Relaxed structures: CeCuOS

Superlattices of CeCuOS and CeAgOS were built with (100) interfaces. Each has n planes of Cu and then n of Ag, and n was varied. Each stands free: its atoms and lattice relaxed, so the two kinds of layer share one in-plane lattice. The two pure crystals are given unstrained, in the same structure.

CeCuOS (P4/nmm), spin-polarized, relaxed in PBEsol (VASP):
{"group": "P4/nmm", "origin": 2, "cell": {"a": 3.837, "c": 8.324}, "sites": [["Ce", "2c", 0.25, 0.25, 0.6531], ["Cu", "2a", 0.25, 0.75, 0], ["O", "2b", 0.25, 0.75, 0.5], ["S", "2c", 0.25, 0.25, 0.1681]]}
